NbPtAl2 (Pmc21)

NbPtAl2 was built from TiPtAl2 (Pmc21; itself made from TiSi by substitution) by replacing Ti by Nb.

The geometry is from PBEsol (VASP, 450 eV cutoff) under symmetry constraints.

Computing times, on virtual CPUs of a shared server
Method | k-points | One run
PBEsol (VASP) | 8×6×7 | 2 min on 1 CPU
One run is the wall time to compute the 8-atom cell from scratch, at fixed geometry with those k-points, plus any analysis of its bands, orbitals and charges, which differs between methods.

A machine-learned potential finds that this structure, once disturbed, distorts and gains at least 71 meV per atom. The density of states is a broadened average over interpolated bands, and can be 20% or more from the value at the Fermi level itself.

Method | Formation energy (eV/atom) | Volume per atom (Å³) | Density of states at E_F (states/eV per atom)
PBEsol | −0.503 | 15.57 | 0.54

It has no band gap in PBEsol, and the states at the Fermi level are mainly Nb d and Pt d.

The crystal is orthorhombic (Pmc21). Its primitive cell in POSCAR format:
NbPtAl2
1.0
4.53 0 0
0 5.6884 0
0 0 4.8349
Al Nb Pt
4 2 2
Direct
0 0.6211 0.5877
0.5 0.8473 0.4208
0.5 0.1527 0.9208
0 0.3789 0.0877
0 0.1194 0.5656
0 0.8806 0.0656
0.5 0.3687 0.4259
0.5 0.6313 0.9259